Relaxed structures: LaCo

Superlattices of LaCo and LaNi were built with (0001) interfaces. Each has n planes of Co and then n of Ni, and n was varied. Each stands free: its atoms and lattice relaxed, so the two kinds of layer share one in-plane lattice. The two pure crystals are given unstrained, in the same structure.

La2CoNi (P-3m1), 3 + 3 superlattice, relaxed in PBEsol (VASP):
{"group": "P-3m1", "cell": {"a": 4.552, "c": 14.442}, "sites": [["Co", "1b", 0, 0, 0.5], ["Co", "2c", 0, 0, 0.3356], ["La", "2d", "1/3", "2/3", 0.2605], ["La", "2d", "1/3", "2/3", 0.5796], ["La", "2d", "1/3", "2/3", 0.9123], ["Ni", "1a", 0, 0, 0], ["Ni", "2c", 0, 0, 0.1693]]}

La2CoNi (P-6m2), 4 + 4 superlattice, spin-polarized, relaxed in PBEsol (VASP):
{"group": "P-6m2", "cell": {"a": 4.587, "c": 19.065}, "sites": [["Co", "2g", 0, 0, 0.3177], ["Co", "2g", 0, 0, 0.4395], ["La", "1e", "2/3", "1/3", 0], ["La", "1f", "2/3", "1/3", 0.5], ["La", "2h", "1/3", "2/3", 0.1302], ["La", "2h", "1/3", "2/3", 0.3794], ["La", "2i", "2/3", "1/3", 0.2591], ["Ni", "2g", 0, 0, 0.0636], ["Ni", "2g", 0, 0, 0.1919]]}

LaNi (P63/mmc), relaxed in PBEsol (VASP):
{"group": "P6_3/mmc", "cell": {"a": 4.547, "c": 4.94}, "sites": [["La", "2c", "1/3", "2/3", 0.25], ["Ni", "2a", 0, 0, 0]]}
